Relaxed structures: Sr3ZrTi2O9

Biaxial strain was applied to Sr3ZrTi2O9 in the (11-20) plane. Positive strain is tensile. Indices refer to the conventional cell of the ordered crystal (P-3m1). On the cubic axes of the simpler crystal in which Ti and Zr aren't told apart, (11-20) is of the type {110}. The atoms and the rest of the lattice relaxed, so that the only stress is the imposed one.

Sr3ZrTi2O9 (P-3m1), -1.5% biaxial strain in the (11-20) plane, relaxed in PBEsol (VASP):
{"group": "C2/m", "cell": {"a": 9.578, "b": 5.674, "c": 6.794, "beta": 90.0}, "sites": [["O", "2d", 0, 0.5, 0.5], ["O", "4f", 0.25, 0.25, 0.5], ["O", "4i", 0.1747, 0, 0.8292], ["O", "8j", 0.083, 0.2578, 0.1764], ["Sr", "2c", 0, 0, 0.5], ["Sr", "4i", 0.1654, 0.5, 0.8277], ["Ti", "4i", 0.1662, 0.5, 0.3397], ["Zr", "2a", 0, 0, 0]]}

Sr3ZrTi2O9 (P-3m1), -0.75% biaxial strain in the (11-20) plane, relaxed in PBEsol (VASP):
{"group": "C2/m", "cell": {"a": 9.651, "b": 5.644, "c": 6.846, "beta": 90.0}, "sites": [["O", "2d", 0, 0.5, 0.5], ["O", "4f", 0.25, 0.25, 0.5], ["O", "4i", 0.1728, 0, 0.8265], ["O", "8j", 0.0847, 0.2576, 0.1755], ["Sr", "2c", 0, 0, 0.5], ["Sr", "4i", 0.166, 0.5, 0.826], ["Ti", "4i", 0.1665, 0.5, 0.3392], ["Zr", "2a", 0, 0, 0]]}

Sr3ZrTi2O9 (P-3m1), +0.75% biaxial strain in the (11-20) plane, relaxed in PBEsol (VASP):
{"group": "C2/m", "cell": {"a": 9.797, "b": 5.585, "c": 6.949, "beta": 90.0}, "sites": [["O", "2b", 0, 0.5, 0], ["O", "4e", 0.25, 0.25, 0], ["O", "4i", 0.1703, 0, 0.3235], ["O", "8j", 0.0868, 0.2568, 0.6748], ["Sr", "2a", 0, 0, 0], ["Sr", "4i", 0.1674, 0.5, 0.3217], ["Ti", "4i", 0.1669, 0.5, 0.8381], ["Zr", "2c", 0, 0, 0.5]]}

Sr3ZrTi2O9 (P-3m1), +1.5% biaxial strain in the (11-20) plane, relaxed in PBEsol (VASP):
{"group": "C2/m", "cell": {"a": 9.87, "b": 5.556, "c": 7.001, "beta": 90.0}, "sites": [["O", "2b", 0, 0.5, 0], ["O", "4e", 0.25, 0.25, 0], ["O", "4i", 0.1689, 0, 0.3218], ["O", "8j", 0.088, 0.2564, 0.6744], ["Sr", "2a", 0, 0, 0], ["Sr", "4i", 0.1682, 0.5, 0.3191], ["Ti", "4i", 0.1671, 0.5, 0.8375], ["Zr", "2c", 0, 0, 0.5]]}

Sr3ZrTi2O9 (P-3m1), +1.5% biaxial strain in the (11-20) plane, other dimensions held, relaxed in PBEsol (VASP):
{"group": "C2/m", "cell": {"a": 9.87, "b": 5.614, "c": 7.001, "beta": 90.0}, "sites": [["O", "2b", 0, 0.5, 0], ["O", "4e", 0.25, 0.25, 0], ["O", "4i", 0.1698, 0, 0.3231], ["O", "8j", 0.087, 0.2565, 0.6749], ["Sr", "2a", 0, 0, 0], ["Sr", "4i", 0.1676, 0.5, 0.3188], ["Ti", "4i", 0.1669, 0.5, 0.8372], ["Zr", "2c", 0, 0, 0.5]]}
